NiAgIn (F-43m)

This crystal was derived from NiAuIn (F-43m) by replacing Au by Ag.

Method
The geometry is from r2SCAN (our DFT code, 500 eV cutoff) under symmetry constraints. Values from the hybrid HSE06 (our DFT code) follow a separate relaxation.

Computing times, on virtual CPUs of a shared AMD EPYC server
Method | k-points | One run
r2SCAN (our DFT code) | 11×11×11 | 29 s on 1 CPU
TM (VASP) | 11×11×11 | not given
MS2 (GPAW) | 11×11×11 | not given
HSE06 (our DFT code) | 9×9×9 | 25 s on 4 CPUs
PBEsol+DMFT (w2dynamics) | 18×18×18 | not given
One run is the wall time to compute the 3-atom cell from scratch, at fixed geometry with those k-points, plus any analysis of its bands, orbitals and charges, which differs between methods. DMFT's k-points and times are for primitive cells, which can have fewer atoms, and one run covers its bands and all the iterations of its loop.

The properties listed below are for a state with no moment on Ni. The plasma energy is the unscreened one, from the bands' slopes on the Fermi surface, which was sampled on a fine grid of its own, and not on the k-mesh. It is not the plasmon's energy, which is shifted by transitions between bands. Among metals that have been measured, Drude fits to optical data mostly come within 10% of such values for simple and noble metals. They are up to about 40% lower for transition metals and their compounds, and lower still for strongly correlated ones. The resistivity is only the part that phonons cause in a perfect, ordered crystal, by the Boltzmann equation with harmonic phonons and no thermal expansion. In tests, half of 74 compounds measured 1.1 to 2 times r2SCAN's value, or 1.2 to 2.1 times PBEsol's, in part from their defects. A quarter measured more, carbides often several times as much, and a few about a third less than was computed. HSE06 tends to make a metal's bands too wide and its moments too large, so a GGA is often nearer to measurement.

Structure
The crystal is cubic (F-43m). Its primitive cell in extended XYZ format, in Å:
3
Lattice="0 3.0157 3.0157 3.0157 0 3.0157 3.0157 3.0157 0" pbc="T T T"
Ni 0 0 0
In 1.508 1.508 1.508
Ag 4.524 4.524 4.524

Stability
At 0 K, r2SCAN finds no imaginary vibration in a supercell of 192 atoms. In r2SCAN it is unstable against its elements.

Properties
Property | r2SCAN | HSE06
Formation energy (eV/atom) | 0.114 | 0.107
Volume per atom (Å³) | 18.28 | 18.54
Resistivity from phonons at 300 K (mean over directions), in μΩ cm | 6.05 | n/a
Drude plasma energy (mean over directions), in eV | 6.95 | n/a

It has no band gap in r2SCAN, and the states at the Fermi level are mainly Ni d and In p. It has none in HSE06 either. Dynamical mean-field theory (PBEsol+DMFT in w2dynamics; U = 8.5 eV and J = 0.93 eV on Ni d) describes the paramagnet at 600 K. Such results depend on U and J. The paramagnet is a Fermi liquid. It has a mass enhancement of 1.2 and no large unscreened d moment.